Relaxed structures: GaAl2N3

The amount of C in GaAl2N3 was varied, by putting it in place of one N atom (site 2 of 6) in cells of 48 and 12 atoms. In each cell the atoms and the lattice relaxed.

C substituting for N (site 2 of 6) in GaAl2N3 (P3m1), 4.17% C, spin-polarized, relaxed in PBEsol:
{"group": "P3m1", "cell": {"a": 6.279, "c": 15.257}, "sites": [["Al", "1a", 0, 0, 0.0027], ["Al", "1a", 0, 0, 0.672], ["Al", "1c", "2/3", "1/3", 0.1629], ["Al", "1c", "2/3", "1/3", 0.8343], ["Al", "3d", 0.0011, 0.5005, 0.9993], ["Al", "3d", 0.1673, 0.3346, 0.1639], ["Al", "3d", 0.1695, 0.339, 0.8318], ["Al", "3d", 0.5003, 0.0007, 0.669], ["C", "1a", 0, 0, 0.8752], ["Ga", "1a", 0, 0, 0.3302], ["Ga", "1c", "2/3", "1/3", 0.5012], ["Ga", "3d", 0.1663, 0.3325, 0.502], ["Ga", "3d", 0.5001, 0.0002, 0.3305], ["N", "1a", 0, 0, 0.2015], ["N", "1a", 0, 0, 0.5463], ["N", "1c", "2/3", "1/3", 0.0377], ["N", "1c", "2/3", "1/3", 0.3734], ["N", "1c", "2/3", "1/3", 0.709], ["N", "3d", 0.1665, 0.3331, 0.3736], ["N", "3d", 0.1682, 0.3364, 0.0401], ["N", "3d", 0.1684, 0.3367, 0.7073], ["N", "3d", 0.5, 0.0001, 0.8735], ["N", "3d", 0.5003, 0.0006, 0.5446], ["N", "3d", 0.5004, 0.0007, 0.2022]]}

C substituting for N (site 2 of 6) in GaAl2N3 (P3m1), 16.7% C, spin-polarized, relaxed in PBEsol:
12
Lattice="1.5684 -2.7165 0 -3.1368 0 0 0 0 -15.5947" pbc="T T T"
C 0 -1.811 -13.698
Al 0 0 -12.835
N 0 0 -10.943
Al 0 -1.811 -10.342
N 0 -1.811 -8.454
Ga 0 0 -7.777
N 0 0 -5.833
Ga 0 -1.811 -5.164
N 0 -1.811 -3.214
Al 0 0 -2.616
N 0 0 -0.728
Al 0 -1.811 -0.111
